Relaxed structures: Cd6ZnS2Se5

Biaxial strain was applied to Cd6ZnS2Se5 in the (0001) plane. Positive strain is tensile. Indices refer to the conventional cell of the ordered crystal (R3m). The atoms and the rest of the lattice relaxed, so that the only stress is the imposed one.

Cd6ZnS2Se5 (R3m), relaxed in PBEsol (VASP):
{"group": "R3m", "cell": {"a": 4.203, "c": 72.417}, "sites": [["Cd", "3a", 0, 0, 0.1448], ["Cd", "3a", 0, 0, 0.2833], ["Cd", "3a", 0, 0, 0.4284], ["Cd", "3a", 0, 0, 0.571], ["Cd", "3a", 0, 0, 0.716], ["Cd", "3a", 0, 0, 0.9997], ["S", "3a", 0, 0, 0.6058], ["S", "3a", 0, 0, 0.7508], ["Se", "3a", 0, 0, 0.036], ["Se", "3a", 0, 0, 0.1812], ["Se", "3a", 0, 0, 0.3197], ["Se", "3a", 0, 0, 0.4647], ["Se", "3a", 0, 0, 0.8911], ["Zn", "3a", 0, 0, 0.8574]]}

Cd6ZnS2Se5 (R3m), -1.2% biaxial strain in the (0001) plane, relaxed in r2SCAN (VASP):
{"group": "R3m", "cell": {"a": 4.184, "c": 73.754}, "sites": [["Cd", "3a", 0, 0, 0.0001], ["Cd", "3a", 0, 0, 0.2838], ["Cd", "3a", 0, 0, 0.4289], ["Cd", "3a", 0, 0, 0.5713], ["Cd", "3a", 0, 0, 0.7164], ["Cd", "3a", 0, 0, 0.8548], ["S", "3a", 0, 0, 0.2494], ["S", "3a", 0, 0, 0.3945], ["Se", "3a", 0, 0, 0.1092], ["Se", "3a", 0, 0, 0.5354], ["Se", "3a", 0, 0, 0.6806], ["Se", "3a", 0, 0, 0.8189], ["Se", "3a", 0, 0, 0.9643], ["Zn", "3a", 0, 0, 0.1424]]}

Cd6ZnS2Se5 (R3m), -1.2% biaxial strain in the (0001) plane, relaxed in PBEsol (VASP):
{"group": "R3m", "cell": {"a": 4.152, "c": 73.17}, "sites": [["Cd", "3a", 0, 0, 0], ["Cd", "3a", 0, 0, 0.2837], ["Cd", "3a", 0, 0, 0.4288], ["Cd", "3a", 0, 0, 0.5714], ["Cd", "3a", 0, 0, 0.7164], ["Cd", "3a", 0, 0, 0.8549], ["S", "3a", 0, 0, 0.2494], ["S", "3a", 0, 0, 0.3944], ["Se", "3a", 0, 0, 0.1092], ["Se", "3a", 0, 0, 0.5355], ["Se", "3a", 0, 0, 0.6805], ["Se", "3a", 0, 0, 0.819], ["Se", "3a", 0, 0, 0.9643], ["Zn", "3a", 0, 0, 0.1425]]}

Cd6ZnS2Se5 (R3m), -2.4% biaxial strain in the (0001) plane, relaxed in r2SCAN (VASP):
{"group": "R3m", "cell": {"a": 4.133, "c": 74.504}, "sites": [["Cd", "3a", 0, 0, 0.0002], ["Cd", "3a", 0, 0, 0.1454], ["Cd", "3a", 0, 0, 0.2838], ["Cd", "3a", 0, 0, 0.429], ["Cd", "3a", 0, 0, 0.5713], ["Cd", "3a", 0, 0, 0.7165], ["S", "3a", 0, 0, 0.6052], ["S", "3a", 0, 0, 0.7504], ["Se", "3a", 0, 0, 0.0355], ["Se", "3a", 0, 0, 0.1809], ["Se", "3a", 0, 0, 0.3192], ["Se", "3a", 0, 0, 0.4644], ["Se", "3a", 0, 0, 0.8905], ["Zn", "3a", 0, 0, 0.8577]]}

Cd6ZnS2Se5 (R3m), -2.4% biaxial strain in the (0001) plane, relaxed in PBEsol (VASP):
{"group": "R3m", "cell": {"a": 4.102, "c": 73.94}, "sites": [["Cd", "3a", 0, 0, 0.0002], ["Cd", "3a", 0, 0, 0.1454], ["Cd", "3a", 0, 0, 0.2838], ["Cd", "3a", 0, 0, 0.4289], ["Cd", "3a", 0, 0, 0.5714], ["Cd", "3a", 0, 0, 0.7165], ["S", "3a", 0, 0, 0.6053], ["S", "3a", 0, 0, 0.7504], ["Se", "3a", 0, 0, 0.0355], ["Se", "3a", 0, 0, 0.1808], ["Se", "3a", 0, 0, 0.3192], ["Se", "3a", 0, 0, 0.4643], ["Se", "3a", 0, 0, 0.8905], ["Zn", "3a", 0, 0, 0.8576]]}

Cd6ZnS2Se5 (R3m), -3.6% biaxial strain in the (0001) plane, relaxed in r2SCAN (VASP):
{"group": "R3m", "cell": {"a": 4.082, "c": 75.26}, "sites": [["Cd", "3a", 0, 0, 0.0004], ["Cd", "3a", 0, 0, 0.1457], ["Cd", "3a", 0, 0, 0.284], ["Cd", "3a", 0, 0, 0.4292], ["Cd", "3a", 0, 0, 0.5715], ["Cd", "3a", 0, 0, 0.7167], ["S", "3a", 0, 0, 0.605], ["S", "3a", 0, 0, 0.7502], ["Se", "3a", 0, 0, 0.0353], ["Se", "3a", 0, 0, 0.1807], ["Se", "3a", 0, 0, 0.319], ["Se", "3a", 0, 0, 0.4642], ["Se", "3a", 0, 0, 0.8902], ["Zn", "3a", 0, 0, 0.8578]]}

Cd6ZnS2Se5 (R3m), -3.6% biaxial strain in the (0001) plane, relaxed in PBEsol (VASP):
{"group": "R3m", "cell": {"a": 4.051, "c": 74.706}, "sites": [["Cd", "3a", 0, 0, 0.2832], ["Cd", "3a", 0, 0, 0.4284], ["Cd", "3a", 0, 0, 0.5708], ["Cd", "3a", 0, 0, 0.716], ["Cd", "3a", 0, 0, 0.8544], ["Cd", "3a", 0, 0, 0.9995], ["S", "3a", 0, 0, 0.2498], ["S", "3a", 0, 0, 0.3949], ["Se", "3a", 0, 0, 0.1098], ["Se", "3a", 0, 0, 0.5359], ["Se", "3a", 0, 0, 0.681], ["Se", "3a", 0, 0, 0.8194], ["Se", "3a", 0, 0, 0.9647], ["Zn", "3a", 0, 0, 0.1422]]}

Cd6ZnS2Se5 (R3m), -3.6% biaxial strain in the (0001) plane, other dimensions held, relaxed in r2SCAN (VASP):
{"group": "R3m", "cell": {"a": 4.082, "c": 72.998}, "sites": [["Cd", "3a", 0, 0, 0.0002], ["Cd", "3a", 0, 0, 0.1455], ["Cd", "3a", 0, 0, 0.2837], ["Cd", "3a", 0, 0, 0.4289], ["Cd", "3a", 0, 0, 0.5713], ["Cd", "3a", 0, 0, 0.7165], ["S", "3a", 0, 0, 0.6053], ["S", "3a", 0, 0, 0.7506], ["Se", "3a", 0, 0, 0.0355], ["Se", "3a", 0, 0, 0.181], ["Se", "3a", 0, 0, 0.3192], ["Se", "3a", 0, 0, 0.4645], ["Se", "3a", 0, 0, 0.8904], ["Zn", "3a", 0, 0, 0.8575]]}

Cd6ZnS2Se5 (R3m), -3.6% biaxial strain in the (0001) plane, other dimensions held, relaxed in PBEsol (VASP):
{"group": "R3m", "cell": {"a": 4.051, "c": 72.417}, "sites": [["Cd", "3a", 0, 0, 0.2834], ["Cd", "3a", 0, 0, 0.4286], ["Cd", "3a", 0, 0, 0.5711], ["Cd", "3a", 0, 0, 0.7164], ["Cd", "3a", 0, 0, 0.8545], ["Cd", "3a", 0, 0, 0.9998], ["S", "3a", 0, 0, 0.2494], ["S", "3a", 0, 0, 0.3946], ["Se", "3a", 0, 0, 0.1095], ["Se", "3a", 0, 0, 0.5356], ["Se", "3a", 0, 0, 0.6808], ["Se", "3a", 0, 0, 0.819], ["Se", "3a", 0, 0, 0.9644], ["Zn", "3a", 0, 0, 0.1426]]}
